Relaxed structures: Cd2HgTe3

In Cd2HgTe3, one Cd atom in 8 (site 1 of 2) was replaced by Zn or In. All runs used one cell of 24 atoms, in which the atoms and the lattice relaxed.

Cd2HgTe3 (Pmn21), relaxed in r2SCAN:
{"group": "Pmn2_1", "cell": {"a": 4.644, "b": 13.92, "c": 6.558}, "sites": [["Cd", "2a", 0, 0.2503, 0.0003], ["Cd", "2a", 0, 0.5832, 0.9998], ["Hg", "2a", 0, 0.9164, 0.0009], ["Te", "2a", 0, 0.0835, 0.751], ["Te", "2a", 0, 0.4167, 0.7491], ["Te", "2a", 0, 0.7495, 0.749]]}

Zn substituting for Cd (site 1 of 2) in Cd2HgTe3 (Pmn21), 1 in 8, relaxed in r2SCAN:
24
Lattice="-4.6181 0.0003 -6.5174 4.6181 0.0003 -6.5174 0 -13.8455 0.0006" pbc="T T T"
Cd 0 -10.319 -13.032
Zn 0 -5.772 -13.017
Te 0 -12.694 -11.453
Te 0 -7.937 -11.447
Te 0 -3.611 -11.445
Hg -2.295 -12.686 -9.788
Hg 2.295 -12.686 -9.788
Cd -2.304 -8.017 -9.77
Cd 2.304 -8.017 -9.77
Cd -2.305 -3.519 -9.773
Cd 2.305 -3.519 -9.773
Te -2.305 -10.353 -8.16
Te 2.305 -10.353 -8.16
Te -2.304 -1.176 -8.173
Te 2.304 -1.176 -8.173
Te -2.418 -5.768 -8.035
Te 2.418 -5.768 -8.035
Cd 0 -10.377 -6.525
Cd 0 -5.77 -6.523
Hg 0 -1.155 -6.528
Te 0 -12.687 -4.897
Te 0 -8.072 -4.881
Te 0 -3.47 -4.88
Hg 0 -1.235 -0.003

Zn substituting for Cd (site 1 of 2) in Cd2HgTe3 (Pmn21), 1 in 8, relaxed in PBEsol:
24
Lattice="-4.5725 0.0001 -6.4502 4.5725 0.0001 -6.4502 0 -13.7102 0.0002" pbc="T T T"
Cd 0 -10.217 -12.896
Zn 0 -5.716 -12.882
Te 0 -12.572 -11.338
Te 0 -7.863 -11.325
Te 0 -3.57 -11.327
Cd -2.279 -7.94 -9.667
Cd 2.279 -7.94 -9.667
Cd -2.28 -3.487 -9.672
Cd 2.28 -3.487 -9.672
Te -2.283 -10.254 -8.074
Te 2.283 -10.254 -8.074
Te -2.282 -1.163 -8.093
Te 2.282 -1.163 -8.093
Te -2.39 -5.712 -7.952
Te 2.39 -5.712 -7.952
Cd 0 -10.273 -6.457
Cd 0 -5.715 -6.454
Hg 0 -1.15 -6.465
Te 0 -12.565 -4.852
Te 0 -7.993 -4.826
Te 0 -3.437 -4.827
Hg -2.298 -12.558 -3.242
Hg 2.298 -12.558 -3.242
Hg 0 -1.221 -0.008

In substituting for Cd (site 1 of 2) in Cd2HgTe3 (Pmn21), 1 in 8, relaxed in r2SCAN:
24
Lattice="-4.6648 -0.0003 -6.5842 4.6648 -0.0003 -6.5842 0 -14.0245 -0.0007" pbc="T T T"
In 0 -5.86 -13.132
Te 0 -12.849 -11.533
Te 0 -8.232 -11.482
Te 0 -3.482 -11.517
Te -2.333 -1.163 -8.26
Te 2.333 -1.163 -8.26
Te -2.332 -10.522 -8.21
Te 2.332 -10.522 -8.21
Te -2.307 -5.841 -8.239
Te 2.307 -5.841 -8.239
Cd 0 -10.534 -6.577
Hg 0 -1.142 -6.631
Cd 0 -5.844 -6.525
Te 0 -12.86 -4.952
Te 0 -8.19 -4.925
Te 0 -3.498 -4.944
Hg -2.336 -12.848 -3.321
Hg 2.336 -12.848 -3.321
Cd -2.307 -8.217 -3.261
Cd 2.307 -8.217 -3.261
Cd -2.313 -3.478 -3.298
Cd 2.313 -3.478 -3.298
Cd 0 -10.553 -0.008
Hg 0 -1.121 -0.039

In substituting for Cd (site 1 of 2) in Cd2HgTe3 (Pmn21), 1 in 8, relaxed in PBEsol:
24
Lattice="-4.6157 0.0001 -6.5146 4.6157 0.0001 -6.5146 0 -13.8848 0.0001" pbc="T T T"
In 0 -5.8 -12.995
Te 0 -12.725 -11.414
Te 0 -8.158 -11.359
Te 0 -3.434 -11.389
Te -2.274 -5.781 -8.159
Te 2.274 -5.781 -8.159
Te -2.308 -1.147 -8.171
Te 2.308 -1.147 -8.171
Te -2.307 -10.419 -8.125
Te 2.307 -10.419 -8.125
Hg 0 -1.136 -6.553
Cd 0 -10.428 -6.507
Cd 0 -5.787 -6.456
Te 0 -12.732 -4.898
Te 0 -8.109 -4.873
Te 0 -3.461 -4.891
Hg -2.313 -12.716 -3.284
Hg 2.313 -12.716 -3.284
Cd -2.289 -3.443 -3.259
Cd 2.289 -3.443 -3.259
Cd -2.284 -8.133 -3.227
Cd 2.284 -8.133 -3.227
Cd 0 -10.447 -0.008
Hg 0 -1.119 -0.04
